Crystal record: AlMoN2 (R-3m)

AlMoN2 was derived from TiMoN2 (R-3m; itself made from TiN by substitution) by replacing Ti by Al.

Method
We optimised the atoms and lattice with plane-wave PBEsol in VASP, keeping the symmetry. For comparison we relaxed it with the machine-learned potential PET-OMAD-S.

Computing times, on virtual CPUs of a shared server
Method | k-points | One run
PBEsol (VASP) | 15×15×15 | 84 s on 1 CPU
PET-OMAD-S | n/a | under 1 s on 1 CPU
One run is the wall time to compute the 4-atom cell from scratch, at fixed geometry with those k-points, plus any analysis of its bands, orbitals and charges, which differs between methods.

A machine-learned potential finds that this structure, once disturbed, distorts and gains at least 29 meV per atom. The density of states is a broadened average over interpolated bands, and can be 20% or more from the value at the Fermi level itself. The Fermi velocity is from interpolated bands, which at times puts it 10 to 20% too low.

Structure
The crystal is trigonal (R-3m). Its primitive cell in POSCAR format:
AlMoN2
1.0
1.4169 2.4541 0
-1.4169 2.4541 0
0 -1.636 5.1717
N Al Mo
2 1 1
Direct
0.7599 0.7599 0.2797
0.2401 0.2401 0.7203
0.5 0.5 0.5
0 0 0

Properties
Property | Method and value
Formation energy (eV/atom) | PBEsol gives −0.930, PET-OMAD-S gives −0.904
Volume per atom (Å³) | PBEsol gives 8.99, PET-OMAD-S gives 8.97
Bulk modulus (GPa) | PET-OMAD-S gives 310
Density of states at E_F (states/eV per atom) | PBEsol gives 0.29
Mean Fermi velocity (10⁵ m/s) | PBEsol gives 6.2

It has no band gap in PBEsol, and the states at the Fermi level are mainly Mo d.

Stability
At 0 K, PET-OMAD-S finds it unstable, with imaginary vibration in a supercell of 32 atoms (down to 219i cm⁻¹).